Computed properties of AgRhPdZn (F-43m)

AgRhPdZn was modelled from MgRhPdZn (F-43m) by replacing Mg by Ag.

Structure relaxed by r2SCAN in our DFT code. Also run on that structure: RPA@r2SCAN (VASP). Relaxed separately: the hybrid HSE06 (our DFT code) and PBEsol (VASP).

Computing times, on virtual CPUs of a shared AMD EPYC server
Method | k-points | One run
r2SCAN (our DFT code) | 10×10×10 | 27 s on 1 CPU
PBEsol (VASP) | 10×10×10 | not given
OFR2 (VASP) | 10×10×10 | not given
rSCAN (VASP) | 10×10×10 | not given
HSE06 (our DFT code) | 8×8×8 | 39 s on 4 CPUs
RPA@r2SCAN (VASP) | n/a | not given
One run is the wall time to compute the 4-atom cell from scratch, at fixed geometry with those k-points, plus any analysis of its bands, orbitals and charges, which differs between methods. The RPA's time for a cell covers about twenty starts of its program, on the primitive cell and several k-meshes, which count as one run.

The RPA's numerical error is about 5 meV per atom in a crystal with a clear gap and 15 in one without, or at times three times that, so it doesn't resolve smaller differences. The Fermi velocity is from interpolated bands, which at times puts it 10 to 20% too low. HSE06 tends to make a metal's bands too wide and its moments too large, so a GGA is often nearer to measurement. The density of states is a broadened average over interpolated bands, and can be 20% or more from the value at the Fermi level itself.

Cubic, F-43m (No. 216), with a = 6.187 Å
Ag 4a (0, 0, 0)
Zn 4b (0, 0, 1/2)
Rh 4c (1/4, 1/4, 1/4)
Pd 4d (1/4, 1/4, 3/4)

At 0 K, r2SCAN finds no imaginary vibration at the zone centre, though HSE06 finds almost no stiffness against one strain.

Formation energy (eV/atom): r2SCAN gives −0.108, HSE06 gives −0.175, PBEsol gives −0.079, RPA@r2SCAN gives −0.132
Volume per atom (Å³): r2SCAN gives 14.80, HSE06 gives 14.95, PBEsol gives 14.50
Bulk modulus (GPa): PBEsol gives 173
Density of states at E_F (states/eV per atom): r2SCAN gives 0.82, HSE06 gives 0.50, PBEsol gives 0.95
Shear modulus (GPa): PBEsol gives 33
Highest phonon at Γ (cm⁻¹): r2SCAN gives 202, HSE06 gives 197, PBEsol gives 210
Mean Fermi velocity (10⁵ m/s): r2SCAN gives 2.8, HSE06 gives 3.1, PBEsol gives 2.5

It has no band gap in r2SCAN, and the states at the Fermi level are mainly Rh d. It has none in HSE06 either. Local-orbital rev-vdW-DF2 in the program CP2K has no result, as it failed a test of convergence.